Relaxed structures: Au3Cu13

One point defect at a time was put into Au3Cu13: Au vacancy (next to 1 Au and 11 Cu); B interstitial. The perfect cell has 32 atoms. Its lattice was held, and the atoms relaxed.

Au3Cu13 (Amm2), relaxed in r2SCAN:
{"group": "Amm2", "cell": {"a": 7.25, "b": 7.45, "c": 7.518}, "sites": [["Au", "2b", 0.5, 0, 0.9954], ["Au", "4c", 0.241, 0, 0.2681], ["Cu", "2a", 0, 0, 0.0011], ["Cu", "2a", 0, 0, 0.524], ["Cu", "2b", 0.5, 0, 0.5194], ["Cu", "4c", 0.2455, 0, 0.7541], ["Cu", "4d", 0, 0.2372, 0.7626], ["Cu", "4e", 0.5, 0.2463, 0.7542], ["Cu", "8f", 0.2425, 0.2478, 0.5132]]}

Au3Cu13 (Amm2), relaxed in PBEsol:
{"group": "Amm2", "cell": {"a": 7.22, "b": 7.41, "c": 7.473}, "sites": [["Au", "2b", 0.5, 0, 0.9965], ["Au", "4c", 0.2411, 0, 0.2676], ["Cu", "2a", 0, 0, 0.0015], ["Cu", "2a", 0, 0, 0.5234], ["Cu", "2b", 0.5, 0, 0.5187], ["Cu", "4c", 0.2458, 0, 0.7545], ["Cu", "4d", 0, 0.2378, 0.7625], ["Cu", "4e", 0.5, 0.2466, 0.7549], ["Cu", "8f", 0.2429, 0.2479, 0.513]]}

Au3Cu13 (Amm2), relaxed in r2SCAN+D3(BJ):
{"group": "Amm2", "cell": {"a": 7.201, "b": 7.393, "c": 7.462}, "sites": [["Au", "2b", 0.5, 0, 0.9956], ["Au", "4c", 0.2409, 0, 0.268], ["Cu", "2a", 0, 0, 0.0011], ["Cu", "2a", 0, 0, 0.524], ["Cu", "2b", 0.5, 0, 0.5193], ["Cu", "4c", 0.2456, 0, 0.7541], ["Cu", "4d", 0, 0.2372, 0.7626], ["Cu", "4e", 0.5, 0.2464, 0.7543], ["Cu", "8f", 0.2424, 0.2478, 0.5132]]}

A neutral Au vacancy (next to 1 Au and 11 Cu) in Au3Cu13 (Amm2), 32-atom cell, relaxed in r2SCAN:
31
Lattice="0 7.4501 0 0 0 -7.5182 -7.2499 3.7251 -3.7591" pbc="T T T"
Cu -7.202 3.725 -11.225
Cu -7.249 7.45 -11.079
Cu -5.478 7.45 -9.36
Cu -7.199 5.616 -9.297
Cu -3.68 5.575 -9.347
Cu -7.199 9.284 -9.297
Cu -3.68 9.325 -9.347
Au -3.629 7.45 -7.557
Cu -5.467 5.507 -7.486
Cu -7.226 7.45 -7.525
Cu -5.467 9.393 -7.486
Cu -1.745 1.877 -7.411
Cu -7.197 3.725 -7.412
Cu -3.643 3.725 -7.408
Cu -1.745 5.573 -7.411
Cu -3.637 1.913 -5.596
Cu -5.467 3.725 -5.623
Cu -1.786 3.725 -5.573
Cu -7.235 5.48 -5.564
Cu -3.637 5.537 -5.596
Cu -7.235 9.42 -5.564
Au -5.503 7.45 -5.512
Au -1.744 7.45 -5.502
Cu -1.77 1.858 -3.664
Au -3.728 3.725 -3.698
Cu -1.77 5.592 -3.664
Cu -5.51 5.597 -3.631
Cu -3.637 7.45 -3.602
Cu -5.51 9.304 -3.631
Cu -1.771 7.45 -1.859
Au -1.751 3.725 -1.746

A neutral Au vacancy (next to 1 Au and 11 Cu) in Au3Cu13 (Amm2), 32-atom cell, relaxed in PBEsol:
31
Lattice="0 7.4102 0 0 0 -7.4733 -7.2202 3.7051 -3.7367" pbc="T T T"
Cu -7.169 3.705 -11.15
Cu -7.219 7.41 -11.016
Cu -3.662 5.543 -9.287
Cu -5.454 7.41 -9.303
Cu -3.662 9.277 -9.287
Cu -7.169 5.578 -9.244
Cu -7.169 9.242 -9.244
Cu -7.197 7.41 -7.48
Au -3.618 7.41 -7.505
Cu -1.743 1.865 -7.37
Cu -7.169 3.705 -7.373
Cu -3.628 3.705 -7.371
Cu -5.443 5.481 -7.439
Cu -1.743 5.545 -7.37
Cu -5.443 9.34 -7.439
Cu -3.624 1.9 -5.558
Cu -5.442 3.705 -5.584
Cu -3.624 5.51 -5.558
Cu -1.781 3.705 -5.539
Cu -7.205 5.453 -5.531
Au -5.482 7.41 -5.483
Au -1.745 7.41 -5.473
Cu -7.205 9.368 -5.531
Au -3.707 3.705 -3.672
Cu -1.765 1.849 -3.644
Cu -5.481 5.567 -3.613
Cu -1.765 5.562 -3.644
Cu -3.623 7.41 -3.584
Cu -5.481 9.254 -3.613
Cu -1.766 7.41 -1.843
Au -1.74 3.705 -1.74

A neutral Au vacancy (next to 1 Au and 11 Cu) in Au3Cu13 (Amm2), 32-atom cell, relaxed in r2SCAN+D3(BJ):
31
Lattice="0 7.3927 0 0 0 -7.4621 -7.2008 3.6964 -3.7311" pbc="T T T"
Cu -7.147 3.696 -11.132
Cu -7.2 7.393 -10.993
Cu -3.659 5.527 -9.274
Cu -5.442 7.393 -9.29
Cu -3.659 9.259 -9.274
Cu -7.146 5.564 -9.228
Cu -7.146 9.221 -9.228
Cu -7.175 7.393 -7.472
Au -3.607 7.393 -7.501
Cu -1.733 1.862 -7.357
Cu -7.145 3.696 -7.364
Cu -3.621 3.696 -7.36
Cu -5.429 5.46 -7.436
Cu -1.733 5.531 -7.357
Cu -5.429 9.326 -7.436
Cu -3.615 1.9 -5.554
Cu -5.429 3.696 -5.58
Cu -3.615 5.493 -5.554
Cu -1.774 3.696 -5.53
Cu -7.184 5.434 -5.523
Au -5.468 7.393 -5.472
Au -1.739 7.393 -5.461
Cu -7.184 9.351 -5.523
Au -3.705 3.696 -3.666
Cu -1.758 1.845 -3.637
Cu -1.758 5.548 -3.637
Cu -5.473 5.552 -3.601
Cu -3.614 7.393 -3.572
Cu -5.473 9.234 -3.601
Cu -1.758 7.393 -1.844
Au -1.733 3.696 -1.735

A neutral B interstitial in Au3Cu13 (Amm2), 32-atom cell, relaxed in r2SCAN:
33
Lattice="0 7.4501 0 0 0 -7.5182 -7.2499 3.7251 -3.7591" pbc="T T T"
Cu -7.239 7.446 -11.147
Cu -5.48 7.467 -9.435
Au -5.502 3.743 -9.308
Cu -7.226 9.227 -9.349
B -3.625 5.417 -7.571
Au -3.625 7.571 -7.617
Cu -1.702 1.869 -7.469
Cu -5.61 5.602 -7.462
Cu -1.64 5.602 -7.462
Cu -5.548 9.319 -7.469
Cu -3.625 3.467 -7.403
Cu -5.476 3.729 -5.659
Cu -1.774 3.729 -5.659
Cu -0.003 1.975 -5.607
Cu -3.625 5.586 -5.574
Au -5.535 7.462 -5.555
Au -1.714 7.462 -5.555
Cu -3.625 9.293 -5.59
Cu -7.247 9.425 -5.607
Cu -7.213 3.744 -3.806
Au -3.625 3.709 -3.846
Cu -0.037 3.744 -3.806
Cu -1.739 1.858 -3.715
Cu -5.502 5.609 -3.73
Cu -1.748 5.609 -3.73
Cu -3.625 7.489 -3.704
Cu -5.511 9.308 -3.715
Cu -0.011 7.446 -3.628
Cu -3.625 5.675 -2.036
Cu -3.625 9.297 -1.957
Cu -1.77 7.467 -1.917
Cu -0.024 1.777 -1.831
Au -1.748 3.743 -1.79

A neutral B interstitial in Au3Cu13 (Amm2), 32-atom cell, relaxed in PBEsol:
33
Lattice="0 7.4102 0 0 0 -7.4733 -7.2202 3.7051 -3.7367" pbc="T T T"
Cu -7.211 7.408 -11.084
Cu -5.456 7.427 -9.375
Cu -7.192 9.186 -9.293
Au -5.466 3.73 -9.248
Au -3.61 7.517 -7.563
B -3.61 5.373 -7.54
Cu -1.698 1.853 -7.427
Cu -3.61 3.434 -7.353
Cu -5.587 5.578 -7.416
Cu -1.633 5.578 -7.416
Cu -5.522 9.263 -7.427
Cu -0.003 1.961 -5.574
Cu -5.451 3.711 -5.626
Cu -1.769 3.711 -5.626
Cu -7.218 9.371 -5.574
Cu -3.61 5.555 -5.547
Au -5.512 7.422 -5.524
Au -1.708 7.422 -5.524
Cu -3.61 9.237 -5.549
Cu -7.178 3.726 -3.777
Au -3.61 3.689 -3.819
Cu -0.042 3.726 -3.777
Cu -1.735 1.851 -3.692
Cu -5.478 5.579 -3.712
Cu -1.742 5.579 -3.712
Cu -3.61 7.453 -3.689
Cu -5.485 9.262 -3.692
Cu -0.009 7.408 -3.611
Cu -3.61 5.652 -2.036
Cu -1.764 7.427 -1.902
Cu -3.61 9.244 -1.938
Cu -0.028 1.776 -1.82
Au -1.754 3.73 -1.774

A neutral B interstitial in Au3Cu13 (Amm2), 32-atom cell, relaxed in r2SCAN+D3(BJ):
33
Lattice="0 7.3927 0 0 0 -7.4621 -7.2008 3.6964 -3.7311" pbc="T T T"
Cu -7.191 7.391 -11.064
Cu -5.443 7.409 -9.363
Cu -7.175 9.159 -9.279
Au -5.458 3.719 -9.234
Au -3.6 7.507 -7.557
B -3.6 5.355 -7.521
Cu -1.687 1.849 -7.415
Cu -5.575 5.566 -7.407
Cu -1.626 5.566 -7.407
Cu -5.514 9.242 -7.415
Cu -3.6 3.419 -7.345
Cu -0.003 1.962 -5.565
Cu -5.436 3.704 -5.621
Cu -1.765 3.704 -5.621
Cu -7.198 9.354 -5.565
Cu -3.6 5.546 -5.533
Au -5.5 7.405 -5.514
Au -1.701 7.405 -5.514
Cu -3.6 9.216 -5.541
Cu -7.159 3.717 -3.777
Au -3.6 3.682 -3.817
Cu -0.042 3.717 -3.777
Cu -1.727 1.846 -3.686
Cu -5.466 5.567 -3.703
Cu -1.735 5.567 -3.703
Cu -3.6 7.434 -3.678
Cu -5.474 9.239 -3.686
Cu -0.009 7.391 -3.601
Cu -3.6 5.639 -2.028
Cu -1.758 7.409 -1.901
Cu -3.6 9.222 -1.942
Cu -0.026 1.766 -1.817
Au -1.743 3.719 -1.772
